Si2SeS3 (P21)

This crystal was built from SiS2 (P21/c) by replacing 25% of the S by Se in an ordered pattern.

How was it computed?
VASP relaxed the cell in HSE06+D3, with PBE PAW potentials (Si, S, Se), a 370 eV cutoff, Gaussian smearing of 0.02 eV, 25% exact exchange screened at 0.2 1/Å, and energies, forces and stresses corrected to twice the k-points along each axis by r2SCAN's change. A copy was also relaxed with r2SCAN+D3(BJ) (our DFT code).

Computing times, on virtual CPUs of a shared AMD EPYC server
Method | k-points | One run
HSE06+D3 (VASP) | 2×2×2 | not given
r2SCAN+D3(BJ) (our DFT code) | 4×3×4 | 59 s on 1 CPU
r2SCAN+D4 (VASP) | 4×3×4 | not given
SCAN+rVV10 (VASP) | 4×3×4 | not given
One run is the wall time to compute the 12-atom cell from scratch, at fixed geometry with those k-points, plus any analysis of its bands, orbitals and charges, which differs between methods. Semilocal runs correct the energies, forces and stresses of HSE06+D3 (VASP) for a coarse k-mesh, and a single run's time leaves them out.

The formation energy's elemental references include the S8 molecule. HSE06+D3 (VASP): In tests on layered crystals, this functional mostly had a layer's own lattice within 1%, but put the layers 2 to 3% too far apart. The HSE06+D3 k-mesh is coarse, which can put its gap about 0.1 eV off.

What does the calculation predict?
Band gap (eV): HSE06+D3 gives 4.02, r2SCAN+D3(BJ) gives 3.18
Formation energy (eV/atom): r2SCAN+D3(BJ) gives −0.748
Volume per atom (Å³): HSE06+D3 gives 25.04, r2SCAN+D3(BJ) gives 23.92

In HSE06+D3 the gap is indirect; the conduction edge is mainly Si p and S p.

What is known of its stability?
At 0 K, HSE06+D3 finds no imaginary vibration at the zone centre. Its HSE06+D3 energy of mixing from SiS2 and SiSe2 in the P21/c structure is +4 meV/atom.

Where are the atoms?
data_Si2SeS3
_symmetry_space_group_name_H-M 'P21'
_symmetry_Int_Tables_number 4
_cell_length_a 6.028
_cell_length_b 7.881
_cell_length_c 6.54
_cell_angle_alpha 90
_cell_angle_beta 104.75
_cell_angle_gamma 90
loop_
_atom_site_label
_atom_site_fract_x
_atom_site_fract_y
_atom_site_fract_z
Si1 0.1464 0.3642 0.88
Si2 0.3696 0.6322 0.1201
S1 0.2681 0.3911 0.2136
S2 0.7523 0.1054 0.2135
Se1 0.2394 0.8627 0.2596
S3 0.2668 0.1445 0.7536